Relaxed structures: In6PAs5

In In6PAs5, every P atom was replaced by N or Sb. Each began in the structure of In6PAs5, and the atoms and the lattice relaxed within its symmetry.

In6NAs5 (P3m1), relaxed in PBE (CP2K):
{"group": "P3m1", "cell": {"a": 4.269, "c": 20.914}, "sites": [["As", "1a", 0, 0, 0.4995], ["As", "1b", "1/3", "2/3", 0.1523], ["As", "1b", "1/3", "2/3", 0.6734], ["As", "1c", "2/3", "1/3", 0.3256], ["As", "1c", "2/3", "1/3", 0.8472], ["In", "1a", 0, 0, 0.3716], ["In", "1a", 0, 0, 0.8943], ["In", "1b", "1/3", "2/3", 0.0238], ["In", "1b", "1/3", "2/3", 0.5457], ["In", "1c", "2/3", "1/3", 0.1976], ["In", "1c", "2/3", "1/3", 0.7199], ["N", "1a", 0, 0, 0.9992]]}

In6SbAs5 (P3m1), relaxed in PBE (CP2K):
{"group": "P3m1", "cell": {"a": 4.442, "c": 21.773}, "sites": [["As", "1a", 0, 0, 0.5001], ["As", "1b", "1/3", "2/3", 0.1736], ["As", "1b", "1/3", "2/3", 0.6634], ["As", "1c", "2/3", "1/3", 0.3368], ["As", "1c", "2/3", "1/3", 0.8267], ["In", "1a", 0, 0, 0.3767], ["In", "1a", 0, 0, 0.8665], ["In", "1b", "1/3", "2/3", 0.0509], ["In", "1b", "1/3", "2/3", 0.5399], ["In", "1c", "2/3", "1/3", 0.2135], ["In", "1c", "2/3", "1/3", 0.703], ["Sb", "1a", 0, 0, 0.9988]]}
